Computed properties of Hf2Mn3Fe (R-3m)

The starting structure is a calculated one from the Alexandria database (agm005846859).

GPAW relaxed the cell in PBEsol, with GPAW's PBE PAW data sets, plane waves to 550 eV, Gaussian smearing of 0.1 eV. That geometry also served for r2SCAN (VASP). A copy was also relaxed with the machine-learned potential SevenNet-l3i5.

Computing times, on virtual CPUs of a shared Intel Xeon server
Method | k-points | One run
PBEsol (GPAW) | 10×10×10 | 2.9 min on 8 CPUs
r2SCAN (VASP) | 10×10×10 | not given
SevenNet-l3i5 | n/a | under 1 s on 1 CPU
PBEsol+DMFT (w2dynamics) | 10×10×10 | not given
One run is the wall time to compute the 6-atom cell from scratch, at fixed geometry with those k-points, plus any analysis of its bands, orbitals and charges, which differs between methods. DMFT's k-points and times are for primitive cells, which can have fewer atoms, and one run covers its bands and all the iterations of its loop.

The formation energy's elemental references include antiferromagnetic fcc Mn. The density of states is a broadened average over interpolated bands, and can be 20% or more from the value at the Fermi level itself. Bulk Hf2Mn3Fe was computed with parallel spins. At its relaxed geometry under PBEsol, one antiparallel start ends about 45 meV per magnetic atom higher, and no other order was tried. The k-mesh alone can make changes of about 3% in the density of states, so its trend here is hardly resolved. A review of the runs doubts the density of states from PBEsol (GPAW), as the average over energy may be far from the value at the Fermi level itself, and can even change the other way.

The crystal is trigonal (R-3m). Its primitive cell in extended XYZ format, in Å:
6
Lattice="0 4.0417 2.7919 2.4179 4.0417 -1.396 -2.4179 4.0417 -1.396" pbc="T T T"
Mn -1.209 2.021 -0.698
Mn 0 2.021 1.396
Mn 1.209 2.021 -0.698
Fe 0 0 0
Hf 0 4.56 0
Hf 0 7.565 0

Property | PBEsol | SevenNet-l3i5 | r2SCAN
Formation energy (eV/atom) | −0.317 | −0.306 | n/a
Spin moment per atom (μB) | 0.54 | n/a | 0.88
Volume per atom (Å³) | 13.64 | 14.33 | n/a
Bulk modulus (GPa) | n/a | 154 | n/a
Density of states at E_F (states/eV per atom) | 0.93 | n/a | 0.73

It has no band gap in PBEsol, and the states at the Fermi level are mainly Mn d. Dynamical mean-field theory (PBEsol+DMFT in w2dynamics; U = 6.6 eV and J = 0.82 eV on Fe d; U = 6 eV and J = 0.76 eV on Mn d) describes the paramagnet at 600 K. Such results depend on U and J. The paramagnet is a Fermi liquid. It has a mass enhancement of 1.9 and unscreened d moments of up to 0.8 μB.

At 0 K, SevenNet-l3i5 finds no imaginary vibration in a supercell of 48 atoms.